Relaxed structures: Al2C

In Al2C, every C atom was replaced by B, Si or Ge. Each began in the structure of Al2C, and the atoms and the lattice relaxed within its symmetry.

Al2C (P-3m1), relaxed in r2SCAN+D3(BJ) (our DFT code):
{"group": "P-3m1", "cell": {"a": 3.064, "c": 4.453}, "sites": [["Al", "2d", "1/3", "2/3", 0.2321], ["C", "1a", 0, 0, 0]]}

Al2C (P-3m1), relaxed in rVV10 (our DFT code):
{"group": "P-3m1", "cell": {"a": 3.103, "c": 4.49}, "sites": [["Al", "2d", "1/3", "2/3", 0.2328], ["C", "1a", 0, 0, 0]]}

Al2C (P-3m1), relaxed in BEEF-vdW (VASP):
{"group": "P-3m1", "cell": {"a": 3.09, "c": 4.475}, "sites": [["Al", "2d", "1/3", "2/3", 0.2332], ["C", "1a", 0, 0, 0]]}

Al2C (P-3m1), relaxed in HSE06+D3(BJ) (our DFT code):
{"group": "P-3m1", "cell": {"a": 3.035, "c": 4.445}, "sites": [["Al", "2d", "1/3", "2/3", 0.2318], ["C", "1a", 0, 0, 0]]}

Al2B (P-3m1), unstable to distortion according to a learned potential, relaxed in r2SCAN+D3(BJ) (our DFT code):
{"group": "P-3m1", "cell": {"a": 3.352, "c": 4.283}, "sites": [["Al", "2d", "1/3", "2/3", 0.2285], ["B", "1a", 0, 0, 0]]}

Al2B (P-3m1), unstable to distortion according to a learned potential, relaxed in rVV10 (our DFT code):
{"group": "P-3m1", "cell": {"a": 3.388, "c": 4.33}, "sites": [["Al", "2d", "1/3", "2/3", 0.2276], ["B", "1a", 0, 0, 0]]}

Al2B (P-3m1), unstable to distortion according to a learned potential, relaxed in BEEF-vdW (VASP):
{"group": "P-3m1", "cell": {"a": 3.375, "c": 4.295}, "sites": [["Al", "2d", "1/3", "2/3", 0.2309], ["B", "1a", 0, 0, 0]]}

Al2B (P-3m1), unstable to distortion according to a learned potential, relaxed in r2SCAN+rVV10 (VASP):
{"group": "P-3m1", "cell": {"a": 3.362, "c": 4.304}, "sites": [["Al", "2d", "1/3", "2/3", 0.2277], ["B", "1a", 0, 0, 0]]}

Al2B (P-3m1), unstable to distortion according to a learned potential, relaxed in HSE06+D3(BJ) (our DFT code):
{"group": "P-3m1", "cell": {"a": 3.392, "c": 4.057}, "sites": [["Al", "2d", "1/3", "2/3", 0.2258], ["B", "1a", 0, 0, 0]]}

Al2B (P-3m1), unstable to distortion according to a learned potential, relaxed in LDA (CP2K):
{"group": "P-3m1", "cell": {"a": 3.333, "c": 4.243}, "sites": [["Al", "2d", "1/3", "2/3", 0.2287], ["B", "1a", 0, 0, 0]]}

Al2Si (P-3m1), unstable to distortion according to a learned potential, relaxed in r2SCAN+D3(BJ) (our DFT code):
{"group": "P-3m1", "cell": {"a": 3.773, "c": 4.447}, "sites": [["Al", "2d", "1/3", "2/3", 0.2853], ["Si", "1a", 0, 0, 0]]}

Al2Si (P-3m1), unstable to distortion according to a learned potential, relaxed in rVV10 (our DFT code):
{"group": "P-3m1", "cell": {"a": 3.829, "c": 4.532}, "sites": [["Al", "2d", "1/3", "2/3", 0.2852], ["Si", "1a", 0, 0, 0]]}

Al2Si (P-3m1), unstable to distortion according to a learned potential, relaxed in BEEF-vdW (VASP):
{"group": "P-3m1", "cell": {"a": 3.797, "c": 4.476}, "sites": [["Al", "2d", "1/3", "2/3", 0.2876], ["Si", "1a", 0, 0, 0]]}

Al2Si (P-3m1), unstable to distortion according to a learned potential, relaxed in r2SCAN+rVV10 (VASP):
{"group": "P-3m1", "cell": {"a": 3.786, "c": 4.465}, "sites": [["Al", "2d", "1/3", "2/3", 0.2843], ["Si", "1a", 0, 0, 0]]}

Al2Si (P-3m1), unstable to distortion according to a learned potential, relaxed in HSE06+D3(BJ) (our DFT code):
{"group": "P-3m1", "cell": {"a": 3.71, "c": 4.459}, "sites": [["Al", "2d", "1/3", "2/3", 0.2887], ["Si", "1a", 0, 0, 0]]}

Al2Si (P-3m1), unstable to distortion according to a learned potential, relaxed in LDA (CP2K):
{"group": "P-3m1", "cell": {"a": 3.748, "c": 4.426}, "sites": [["Al", "2d", "1/3", "2/3", 0.2899], ["Si", "1a", 0, 0, 0]]}

Al2Ge (P-3m1), unstable to distortion according to a learned potential, relaxed in r2SCAN+D3(BJ) (our DFT code):
{"group": "P-3m1", "cell": {"a": 3.808, "c": 4.507}, "sites": [["Al", "2d", "1/3", "2/3", 0.2932], ["Ge", "1a", 0, 0, 0]]}

Al2Ge (P-3m1), unstable to distortion according to a learned potential, relaxed in rVV10 (our DFT code):
{"group": "P-3m1", "cell": {"a": 3.884, "c": 4.617}, "sites": [["Al", "2d", "1/3", "2/3", 0.3026], ["Ge", "1a", 0, 0, 0]]}

Al2Ge (P-3m1), unstable to distortion according to a learned potential, relaxed in BEEF-vdW (VASP):
{"group": "P-3m1", "cell": {"a": 3.851, "c": 4.572}, "sites": [["Al", "2d", "1/3", "2/3", 0.3028], ["Ge", "1a", 0, 0, 0]]}

Al2Ge (P-3m1), unstable to distortion according to a learned potential, relaxed in LDA (Quantum ESPRESSO):
{"group": "P-3m1", "cell": {"a": 3.779, "c": 4.494}, "sites": [["Al", "2d", "1/3", "2/3", 0.299], ["Ge", "1a", 0, 0, 0]]}

Al2Ge (P-3m1), unstable to distortion according to a learned potential, relaxed in r2SCAN+rVV10 (VASP):
{"group": "P-3m1", "cell": {"a": 3.824, "c": 4.533}, "sites": [["Al", "2d", "1/3", "2/3", 0.2947], ["Ge", "1a", 0, 0, 0]]}

Al2Ge (P-3m1), unstable to distortion according to a learned potential, relaxed in HSE06+D3(BJ) (our DFT code):
{"group": "P-3m1", "cell": {"a": 3.754, "c": 4.516}, "sites": [["Al", "2d", "1/3", "2/3", 0.2955], ["Ge", "1a", 0, 0, 0]]}

Al2B (P-3m1), held on the lattice of Al2C, relaxed in r2SCAN+D3(BJ) (our DFT code):
{"group": "P-3m1", "cell": {"a": 3.064, "c": 4.453}, "sites": [["Al", "2d", "1/3", "2/3", 0.2552], ["B", "1a", 0, 0, 0]]}

Al2B (P-3m1), held on the lattice of Al2C, relaxed in rVV10 (our DFT code):
{"group": "P-3m1", "cell": {"a": 3.103, "c": 4.49}, "sites": [["Al", "2d", "1/3", "2/3", 0.2549], ["B", "1a", 0, 0, 0]]}

Al2B (P-3m1), held on the lattice of Al2C, relaxed in BEEF-vdW (VASP):
{"group": "P-3m1", "cell": {"a": 3.09, "c": 4.475}, "sites": [["Al", "2d", "1/3", "2/3", 0.2564], ["B", "1a", 0, 0, 0]]}

Al2B (P-3m1), held on the lattice of Al2C, relaxed in r2SCAN+rVV10 (VASP):
{"group": "P-3m1", "cell": {"a": 3.072, "c": 4.466}, "sites": [["Al", "2d", "1/3", "2/3", 0.2548], ["B", "1a", 0, 0, 0]]}

Al2B (P-3m1), held on the lattice of Al2C, relaxed in HSE06+D3(BJ) (our DFT code):
{"group": "P-3m1", "cell": {"a": 3.035, "c": 4.446}, "sites": [["Al", "2d", "1/3", "2/3", 0.26], ["B", "1a", 0, 0, 0]]}

Al2B (P-3m1), held on the lattice of Al2C, relaxed in LDA (CP2K):
{"group": "P-3m1", "cell": {"a": 3.043, "c": 4.408}, "sites": [["Al", "2d", "1/3", "2/3", 0.2554], ["B", "1a", 0, 0, 0]]}
